Crystal record: PbHg3Te4 (I-42m)

PbHg3Te4 was built from BeHg3Te4 (I-42m) by replacing Be by Pb.

Structure relaxed by PBEsol in our DFT code. Relaxed separately: the hybrid HSE06 (VASP), the machine-learned potential SevenNet-0 and r2SCAN (our DFT code).

Computing times, on virtual CPUs of a shared AMD EPYC server
Method | k-points | One run
PBEsol (our DFT code) | 5×5×5 | 62 s on 1 CPU
r2SCAN (our DFT code) | 5×5×5 | 56 s on 1 CPU
SCAN+rVV10 (VASP) | 5×5×5 | not given
PBE0 (VASP) | 3×3×3 | not given
HSE06 (VASP) | 3×3×3 | not given
SevenNet-0 | n/a | under 1 s on 1 CPU
One run is the wall time to compute the 8-atom cell from scratch, at fixed geometry with those k-points, plus any analysis of its bands, orbitals and charges, which differs between methods. Semilocal runs correct the energies, forces and stresses of PBE0 (VASP) and HSE06 (VASP) for a coarse k-mesh, and a single run's time leaves them out.

Spin-orbit coupling is left out of the properties listed below, though the crystal holds Hg, Pb and Te. The HSE06 k-mesh is coarse, which can put its gap about 0.1 eV off.

Tetragonal, I-42m (No. 121), with a = 6.698 Å, c = 13.333 Å
Pb 2b (0, 0, 1/2)
Te 8i (0.232, 0.232, 0.1333)
Hg 2a (0, 0, 0), 4d (0, 1/2, 1/4)

Hg has 4 Te at 2.82 to 2.84 Å.

At 0 K, PBEsol finds almost no stiffness against one strain.

Band gap (eV): PBEsol gives 0.25, HSE06 gives 0.86, r2SCAN gives 0.51
Formation energy (eV/atom): PBEsol gives −0.105, HSE06 gives −0.240, SevenNet-0 gives −0.220, r2SCAN gives −0.187
Volume per atom (Å³): PBEsol gives 37.38, HSE06 gives 38.50, SevenNet-0 gives 39.65, r2SCAN gives 38.53
Bulk modulus (GPa): SevenNet-0 gives 31
Harmonic-mean electron mass (m_e): r2SCAN gives 0.193
Harmonic-mean hole mass (m_e): HSE06 gives 0.69, r2SCAN gives 0.72
Highest TO phonon at Γ (cm⁻¹): PBEsol gives 129, SevenNet-0 gives 119, r2SCAN gives 125

PBE0 typically makes a semiconductor's gap 0.5 eV too wide. The hybrid PBE0 in the program VASP disagrees on the band gap, giving 1.46 eV.